Crystal record: Ca3InNiO6 (R-3c)

The starting structure is that of Sr3InNiO6 (R-3c), with Sr replaced by Ca.

VASP relaxed the atoms and the lattice in PBE+U, with PBE PAW potentials (O, Ca_pv, Ni_pv, In_d), a 520 eV cutoff, Gaussian smearing of 0.05 eV, U = 6.2 eV on Ni d and 4×4×4 k-points along the computed cell's own vectors. r2SCAN was run once at that geometry, with no U, from the same starting spins. The spins are collinear and spin–orbit coupling is left out, so no moment has an orbital part. An atom's moment is the part within a sphere round it, so the atoms' moments needn't add up to the cell's. In a test, such moments on V to Ni lay typically 0.2 to 0.4 μB from measured ordered moments. In a test, a search of spin orders like the one below ended with antiparallel spins for three in four known antiferromagnets, and with parallel ones for seven in eight ferromagnets.

Computing times, on virtual CPUs of a shared Intel Xeon server
Method | k-points | Work | Runs | Total CPU time
PBE+U (VASP) | 4×4×4 | 1 cell of 22 atoms, relaxed | 8 | 4.7 h
r2SCAN (VASP) | 4×4×4 | 1 cell of 22 atoms, fixed geometry | 1 | 34 min
A total includes any relaxation, mostly from another method's geometry, and further runs for band edges, spin states, other properties or references, whose cells and meshes can differ.

In a metal, r2SCAN tends to overstate moments. The PBE+U formation energy is against the pure elements, each relaxed by the same method but with no U on Ni. It includes the fitted corrections of Wang et al. (2021) that the Materials Project uses: −0.687 eV for each O and −2.541 eV for each Ni. In a test on known compounds, such values lay typically 0.05 eV per atom from measured enthalpies, and over 0.18 in one case of ten. It doesn't show whether the crystal is stable against other compounds.

The crystal is trigonal (R-3c). Its 22-atom cell in extended XYZ format, in Å:
22
Lattice="4.6317 2.6741 3.6731 -4.6317 2.6741 3.6731 0 -5.3482 3.6731" pbc="T T T"
O -3.04 -2.908 6.122
O -0.998 4.087 6.122
O 4.038 -1.179 6.122
O 0.593 1.495 4.286
O 0.998 -1.261 4.286
O -1.591 -0.234 4.286
O 3.04 2.908 4.897
O 0.998 -4.087 4.897
O -4.038 1.179 4.897
O -0.593 -1.495 6.734
O -0.998 1.261 6.734
O 1.591 0.234 6.734
Ca -1.2 -2.674 4.591
Ca -1.716 2.376 4.591
Ca 2.916 0.298 4.591
Ca 1.716 -2.376 6.428
Ca -2.916 -0.298 6.428
Ca 1.2 2.674 6.428
Ni 0 0 0
Ni 0 0 5.51
In 0 0 8.264
In 0 0 2.755

Spin moments in μB, in the same order of atoms:
PBE+U: −0.06 −0.06 −0.06 −0.06 −0.06 −0.06 −0.06 −0.06 −0.06 −0.06 −0.06 −0.06 0.01 0.01 0.01 0.01 0.01 0.01 1.44 1.44 0.00 0.00
r2SCAN: 0.00 0.00 0.00 0.00 0.00 0.00 0.00 0.00 0.00 0.00 0.00 0.00 0.01 0.01 0.01 0.01 0.01 0.01 0.99 0.99 0.00 0.00

Property | Method and value
Net spin moment of the 22-atom cell | PBE+U gives 2.00 μB, r2SCAN gives 2.00 μB
Formation energy | PBE+U gives −2.467 eV/atom
Volume | PBE+U gives 12.41 Å³ per atom

In PBE+U the state given has parallel spins, and no gap or one of under 0.1 eV. Its spins started with sizes of 3 μB on Ni. The crystal was first relaxed from a start with parallel spins, and one other pattern of signs was then tried at that geometry. The first state is the one given. The other had antiparallel spins that cancel, and lay 17 meV per atom of Ni above it. An order that wasn't tried may lie lower. The relaxation kept the symmetry of the atoms and their starting spins. Any distortions of under 0.02 Å were then averaged out.